Relaxed structures: Ba4ZnCd

Biaxial strain was applied to Ba4ZnCd in the (001) plane. Positive strain is tensile. Indices refer to the conventional cell of the ordered crystal (Cmmm). On the tetragonal axes of the simpler crystal in which Cd and Zn aren't told apart, (001) is of the type {110}. The atoms and the rest of the lattice relaxed, so that the only stress is the imposed one.

Ba4ZnCd (Cmmm), relaxed in PBEsol (our DFT code):
{"group": "Cmmm", "cell": {"a": 5.853, "b": 14.735, "c": 5.853}, "sites": [["Ba", "4i", 0, 0.3701, 0], ["Ba", "4j", 0, 0.1294, 0.5], ["Cd", "2a", 0, 0, 0], ["Zn", "2c", 0, 0.5, 0.5]]}

Ba4ZnCd (Cmmm), relaxed in vdW-DF3-opt1 (Quantum ESPRESSO):
{"group": "Cmmm", "cell": {"a": 5.845, "b": 14.652, "c": 5.845}, "sites": [["Ba", "4i", 0, 0.3693, 0], ["Ba", "4j", 0, 0.1301, 0.5], ["Cd", "2a", 0, 0, 0], ["Zn", "2c", 0, 0.5, 0.5]]}

Ba4ZnCd (Cmmm), relaxed in r2SCAN+SOC (our DFT code):
{"group": "Cmmm", "cell": {"a": 5.972, "b": 15.386, "c": 5.972}, "sites": [["Ba", "4i", 0, 0.3727, 0], ["Ba", "4j", 0, 0.1269, 0.5], ["Cd", "2a", 0, 0, 0], ["Zn", "2c", 0, 0.5, 0.5]]}

Ba4ZnCd (Cmmm), relaxed in HSE06 (our DFT code):
{"group": "Cmmm", "cell": {"a": 6.025, "b": 15.406, "c": 6.021}, "sites": [["Ba", "4i", 0, 0.3704, 0], ["Ba", "4j", 0, 0.1292, 0.5], ["Cd", "2a", 0, 0, 0], ["Zn", "2c", 0, 0.5, 0.5]]}

Ba4ZnCd (Cmmm), relaxed in rev-vdW-DF2 (CP2K):
{"group": "Cmmm", "cell": {"a": 5.994, "b": 14.972, "c": 5.994}, "sites": [["Ba", "4i", 0, 0.3678, 0], ["Ba", "4j", 0, 0.132, 0.5], ["Cd", "2a", 0, 0, 0], ["Zn", "2c", 0, 0.5, 0.5]]}

Ba4ZnCd (Cmmm), -1.5% biaxial strain in the (001) plane, relaxed in r2SCAN (our DFT code):
{"group": "Cmmm", "cell": {"a": 5.885, "b": 15.156, "c": 6.021}, "sites": [["Ba", "4i", 0, 0.3716, 0], ["Ba", "4j", 0, 0.1274, 0.5], ["Cd", "2a", 0, 0, 0], ["Zn", "2c", 0, 0.5, 0.5]]}

Ba4ZnCd (Cmmm), -1.5% biaxial strain in the (001) plane, relaxed in PBEsol (our DFT code):
{"group": "Cmmm", "cell": {"a": 5.765, "b": 14.517, "c": 5.898}, "sites": [["Ba", "4i", 0, 0.3689, 0], ["Ba", "4j", 0, 0.1299, 0.5], ["Cd", "2a", 0, 0, 0], ["Zn", "2c", 0, 0.5, 0.5]]}

Ba4ZnCd (Cmmm), -1.5% biaxial strain in the (001) plane, relaxed in r2SCAN+SOC (our DFT code):
{"group": "Cmmm", "cell": {"a": 5.883, "b": 15.155, "c": 6.019}, "sites": [["Ba", "4i", 0, 0.3716, 0], ["Ba", "4j", 0, 0.1274, 0.5], ["Cd", "2a", 0, 0, 0], ["Zn", "2c", 0, 0.5, 0.5]]}

Ba4ZnCd (Cmmm), -1.5% biaxial strain in the (001) plane, relaxed in HSE06 (our DFT code):
{"group": "Cmmm", "cell": {"a": 5.932, "b": 15.19, "c": 6.066}, "sites": [["Ba", "4i", 0, 0.3695, 0], ["Ba", "4j", 0, 0.1296, 0.5], ["Cd", "2a", 0, 0, 0], ["Zn", "2c", 0, 0.5, 0.5]]}

Ba4ZnCd (Cmmm), -3% biaxial strain in the (001) plane, relaxed in r2SCAN (our DFT code):
{"group": "Cmmm", "cell": {"a": 5.795, "b": 14.925, "c": 6.068}, "sites": [["Ba", "4i", 0, 0.3704, 0], ["Ba", "4j", 0, 0.128, 0.5], ["Cd", "2a", 0, 0, 0], ["Zn", "2c", 0, 0.5, 0.5]]}

Ba4ZnCd (Cmmm), -3% biaxial strain in the (001) plane, relaxed in PBEsol (our DFT code):
{"group": "Cmmm", "cell": {"a": 5.677, "b": 14.296, "c": 5.946}, "sites": [["Ba", "4i", 0, 0.3678, 0], ["Ba", "4j", 0, 0.1305, 0.5], ["Cd", "2a", 0, 0, 0], ["Zn", "2c", 0, 0.5, 0.5]]}

Ba4ZnCd (Cmmm), -3% biaxial strain in the (001) plane, relaxed in r2SCAN+SOC (our DFT code):
{"group": "Cmmm", "cell": {"a": 5.793, "b": 14.924, "c": 6.067}, "sites": [["Ba", "4i", 0, 0.3704, 0], ["Ba", "4j", 0, 0.128, 0.5], ["Cd", "2a", 0, 0, 0], ["Zn", "2c", 0, 0.5, 0.5]]}

Ba4ZnCd (Cmmm), -3% biaxial strain in the (001) plane, relaxed in HSE06 (our DFT code):
{"group": "Cmmm", "cell": {"a": 5.842, "b": 14.958, "c": 6.114}, "sites": [["Ba", "4i", 0, 0.3686, 0], ["Ba", "4j", 0, 0.1301, 0.5], ["Cd", "2a", 0, 0, 0], ["Zn", "2c", 0, 0.5, 0.5]]}

Ba4ZnCd (Cmmm), -4.5% biaxial strain in the (001) plane, relaxed in r2SCAN (our DFT code):
{"group": "Cmmm", "cell": {"a": 5.706, "b": 14.694, "c": 6.118}, "sites": [["Ba", "4i", 0, 0.3692, 0], ["Ba", "4j", 0, 0.1285, 0.5], ["Cd", "2a", 0, 0, 0], ["Zn", "2c", 0, 0.5, 0.5]]}

Ba4ZnCd (Cmmm), -4.5% biaxial strain in the (001) plane, relaxed in PBEsol (our DFT code):
{"group": "Cmmm", "cell": {"a": 5.589, "b": 14.075, "c": 5.993}, "sites": [["Ba", "4i", 0, 0.3665, 0], ["Ba", "4j", 0, 0.1311, 0.5], ["Cd", "2a", 0, 0, 0], ["Zn", "2c", 0, 0.5, 0.5]]}

Ba4ZnCd (Cmmm), -4.5% biaxial strain in the (001) plane, relaxed in vdW-DF3-opt1 (Quantum ESPRESSO):
{"group": "Cmmm", "cell": {"a": 5.582, "b": 13.993, "c": 5.991}, "sites": [["Ba", "4i", 0, 0.3658, 0], ["Ba", "4j", 0, 0.1317, 0.5], ["Cd", "2a", 0, 0, 0], ["Zn", "2c", 0, 0.5, 0.5]]}

Ba4ZnCd (Cmmm), -4.5% biaxial strain in the (001) plane, relaxed in r2SCAN+SOC (our DFT code):
{"group": "Cmmm", "cell": {"a": 5.704, "b": 14.693, "c": 6.117}, "sites": [["Ba", "4i", 0, 0.3692, 0], ["Ba", "4j", 0, 0.1285, 0.5], ["Cd", "2a", 0, 0, 0], ["Zn", "2c", 0, 0.5, 0.5]]}

Ba4ZnCd (Cmmm), -4.5% biaxial strain in the (001) plane, relaxed in HSE06 (our DFT code):
{"group": "Cmmm", "cell": {"a": 5.752, "b": 14.727, "c": 6.164}, "sites": [["Ba", "4i", 0, 0.3677, 0], ["Ba", "4j", 0, 0.1305, 0.5], ["Cd", "2a", 0, 0, 0], ["Zn", "2c", 0, 0.5, 0.5]]}

Ba4ZnCd (Cmmm), -4.5% biaxial strain in the (001) plane, relaxed in rev-vdW-DF2 (CP2K):
{"group": "Cmmm", "cell": {"a": 5.722, "b": 14.296, "c": 6.145}, "sites": [["Ba", "4i", 0, 0.3646, 0], ["Ba", "4j", 0, 0.1333, 0.5], ["Cd", "2a", 0, 0, 0], ["Zn", "2c", 0, 0.5, 0.5]]}

Ba4ZnCd (Cmmm), -4.5% biaxial strain in the (001) plane, other dimensions held, relaxed in r2SCAN (our DFT code):
{"group": "Cmmm", "cell": {"a": 5.706, "b": 14.694, "c": 5.975}, "sites": [["Ba", "4i", 0, 0.3692, 0], ["Ba", "4j", 0, 0.1289, 0.5], ["Cd", "2a", 0, 0, 0], ["Zn", "2c", 0, 0.5, 0.5]]}

Ba4ZnCd (Cmmm), -4.5% biaxial strain in the (001) plane, other dimensions held, relaxed in PBEsol (our DFT code):
{"group": "Cmmm", "cell": {"a": 5.589, "b": 14.075, "c": 5.853}, "sites": [["Ba", "4i", 0, 0.3666, 0], ["Ba", "4j", 0, 0.1315, 0.5], ["Cd", "2a", 0, 0, 0], ["Zn", "2c", 0, 0.5, 0.5]]}

Ba4ZnCd (Cmmm), -4.5% biaxial strain in the (001) plane, other dimensions held, relaxed in r2SCAN+SOC (our DFT code):
{"group": "Cmmm", "cell": {"a": 5.704, "b": 14.693, "c": 5.973}, "sites": [["Ba", "4i", 0, 0.3692, 0], ["Ba", "4j", 0, 0.1289, 0.5], ["Cd", "2a", 0, 0, 0], ["Zn", "2c", 0, 0.5, 0.5]]}

Ba4ZnCd (Cmmm), -4.5% biaxial strain in the (001) plane, other dimensions held, relaxed in HSE06 (our DFT code):
{"group": "Cmmm", "cell": {"a": 5.752, "b": 14.727, "c": 6.019}, "sites": [["Ba", "4i", 0, 0.3678, 0], ["Ba", "4j", 0, 0.1308, 0.5], ["Cd", "2a", 0, 0, 0], ["Zn", "2c", 0, 0.5, 0.5]]}
